Crystal record: TbFeIn2Al2 (Cmcm)

The starting structure is that of CeNiIn4 (Cmcm), with Ce replaced by Tb, Ni replaced by Fe, and the In on one of its sites replaced by Al.

Method
VASP relaxed the atoms and the lattice in PBE, with PBE PAW potentials (Al, Fe_pv, In_d, Tb_3), a 520 eV cutoff, Gaussian smearing of 0.1 eV and 6×4×6 k-points along the computed cell's own vectors. The spins are collinear and spin–orbit coupling is left out, so no moment has an orbital part. An atom's moment is the part within a sphere round it, so the atoms' moments needn't add up to the cell's. In a test, such moments on V to Ni lay typically 0.2 to 0.4 μB from measured ordered moments. In a test, a search of spin orders like the one below ended with antiparallel spins for three in four known antiferromagnets, and with parallel ones for seven in eight ferromagnets.

Computing times, on virtual CPUs of a shared server
Method | k-points | Work | Runs | Total CPU time
PBE (VASP) | 6×4×6 | 1 cell of 12 atoms, relaxed | 7 | 11 h
A total includes any relaxation, mostly from another method's geometry, and further runs for band edges, spin states, other properties or references, whose cells and meshes can differ.

The 4f electrons of Tb are frozen in the core, as in Tb³⁺, so no computed moment includes theirs. By Hund's rules the free ion has 9 μB, from spin and orbit together, and a crystal's field can lower that. The PBE formation energy is against the pure elements, each relaxed by the same method, and has no fitted corrections. In a test on known compounds, such values lay typically 0.05 eV per atom from measured enthalpies, and over 0.18 in one case of ten. It doesn't show whether the crystal is stable against other compounds.

Results
Net spin moment of the 12-atom cell, without the 4f electrons of Tb: PBE gives 0.00 μB
Formation energy: PBE gives −0.328 eV/atom
Volume: PBE gives 19.91 Å³ per atom

In PBE the state given has antiparallel spins that cancel, and no gap or one of under 0.1 eV. Its spins started with sizes of 3 μB on Fe. The crystal was first relaxed from a start with parallel spins, and two other patterns of signs were then tried at that geometry. The lower lay 2 meV per atom of Fe below the first state, so it was relaxed in its turn and is the one given. The first had no atom with a moment of 0.1 μB or more, with a net moment of 0.01 μB for this cell. So small a difference leaves the true order open. The relaxation kept the symmetry of the atoms and their starting spins. Any distortions of under 0.02 Å were then averaged out.

Structure
The crystal is orthorhombic (Cmcm). Its 12-atom cell in JSON:
{"lattice_angstrom": [[4.1104, 0.0, 0.0], [0.0, 0.0, 6.9596], [2.0552, -8.3509, 0.0]], "species": ["Al", "Al", "Al", "Al", "Fe", "Fe", "In", "In", "In", "In", "Tb", "Tb"], "fractional": [[0.3004, 0.9416, 0.3992], [0.6996, 0.0584, 0.6008], [0.3004, 0.5584, 0.3992], [0.6996, 0.4416, 0.6008], [0.7638, 0.75, 0.4724], [0.2362, 0.25, 0.5276], [0.5, 0.0, 0.0], [0.5, 0.5, 0.0], [0.9161, 0.75, 0.1678], [0.0839, 0.25, 0.8322], [0.1281, 0.75, 0.7438], [0.8719, 0.25, 0.2562]]}

Spin moments in μB, without the 4f electrons of Tb, in the same order of atoms:
PBE: 0.00 0.00 0.00 0.00 0.51 −0.51 0.00 0.00 0.00 0.00 −0.01 0.01